Ta3NbC4 (Pm-3m)

Ta3NbC4 was derived from TaC (Fm-3m) by replacing 25% of the Ta by Nb in an ordered pattern.

How was it computed?
The DFT code relaxed the cell in PBE, with the DFT code's soft PAW datasets, plane waves to 420 eV, Gaussian smearing of 0.1 eV. A copy was also relaxed with the machine-learned potential PET-OMat-S and r2SCAN.

Computing times, on virtual CPUs of a shared Intel Xeon (Granite Rapids) server
Method | k-points | One run
PBE | 9×9×9 | 20 s on 1 CPU
r2SCAN | 9×9×9 | 14 s on 1 CPU
PET-OMat-S | n/a | under 1 s on 1 CPU
One run is the wall time to compute the 8-atom cell from scratch, at fixed geometry with those k-points, plus any analysis of its bands, orbitals and charges, which differs between methods.

The density of states is a broadened average over interpolated bands, and can be 20% or more from the value at the Fermi level itself. PBE: This metal's shear constants change too much with the k-mesh or smearing to give. The formation energy's elemental references include diamond-cubic C.

Where are the atoms?
The crystal is cubic (Pm-3m). Its primitive cell in fractional coordinates:
a, b, c = 4.479, 4.479, 4.479 Å; α, β, γ = 90°, 90°, 90°
C 0.5 0.5 0.5
C 0.5 0 0
C 0 0.5 0
C 0 0 0.5
Nb 0 0 0
Ta 0 0.5 0.5
Ta 0.5 0 0.5
Ta 0.5 0.5 0

What does the calculation predict?
Property | Method and value
Formation energy (eV/atom) | PBE gives −0.641, PET-OMat-S gives −0.611, r2SCAN gives −0.722
Volume per atom (Å³) | PBE gives 11.23, PET-OMat-S gives 11.27, r2SCAN gives 11.15
Bulk modulus (GPa) | PBE gives 319, PET-OMat-S gives 311, r2SCAN gives 333
Density of states within 0.4 eV of E_F (states/eV per atom) | PBE gives 0.33, r2SCAN gives 0.32

It has no band gap in PBE, and the states at the Fermi level are mainly Ta d, C p and Nb d.

What is known of its stability?
At 0 K, PBE finds no imaginary vibration at the zone centre.